Relaxed structures: Mo3WS8

A uniaxial stress strained Mo3WS8 along [001]. Positive strain is tensile. Indices refer to the conventional cell of the ordered crystal (Imm2). On the hexagonal axes of the simpler crystal in which W and Mo aren't told apart, [001] is of the type <10-10>. The atoms and the rest of the lattice relaxed, so that the only stress is the imposed one.

Mo3WS8 (Imm2), -0.75% uniaxial strain along [001], relaxed in PBE+D3(BJ) (VASP):
{"group": "Imm2", "cell": {"a": 3.155, "b": 24.189, "c": 5.415}, "sites": [["Mo", "2b", 0, 0.5, 0.6674], ["Mo", "4d", 0, 0.25, 0.3334], ["S", "4d", 0, 0.0651, 0.3326], ["S", "4d", 0, 0.1852, 0.6673], ["S", "4d", 0, 0.3148, 0.6674], ["S", "4d", 0, 0.435, 0.3328], ["W", "2a", 0, 0, 0.6657]]}

Mo3WS8 (Imm2), +0.75% uniaxial strain along [001], relaxed in PBE+D3(BJ) (VASP):
{"group": "Imm2", "cell": {"a": 3.145, "b": 24.141, "c": 5.497}, "sites": [["Mo", "2b", 0, 0.5, 0.6679], ["Mo", "4d", 0, 0.25, 0.3331], ["S", "4d", 0, 0.0649, 0.3341], ["S", "4d", 0, 0.1853, 0.6658], ["S", "4d", 0, 0.3147, 0.6659], ["S", "4d", 0, 0.4351, 0.3341], ["W", "2a", 0, 0, 0.6659]]}

Mo3WS8 (Imm2), +1.5% uniaxial strain along [001], relaxed in PBE+D3(BJ) (VASP):
{"group": "Imm2", "cell": {"a": 3.14, "b": 24.117, "c": 5.538}, "sites": [["Mo", "2b", 0, 0.5, 0.6681], ["Mo", "4d", 0, 0.25, 0.3329], ["S", "4d", 0, 0.0649, 0.3349], ["S", "4d", 0, 0.1854, 0.6651], ["S", "4d", 0, 0.3146, 0.6652], ["S", "4d", 0, 0.4352, 0.3348], ["W", "2a", 0, 0, 0.666]]}

Mo3WS8 (Imm2), +1.5% uniaxial strain along [001], other dimensions held, relaxed in PBE+D3(BJ) (VASP):
{"group": "Imm2", "cell": {"a": 3.15, "b": 24.165, "c": 5.538}, "sites": [["Mo", "2b", 0, 0.5, 0.668], ["Mo", "4d", 0, 0.25, 0.333], ["S", "4d", 0, 0.0647, 0.3346], ["S", "4d", 0, 0.1856, 0.6654], ["S", "4d", 0, 0.3144, 0.6655], ["S", "4d", 0, 0.4354, 0.3344], ["W", "2a", 0, 0, 0.6659]]}
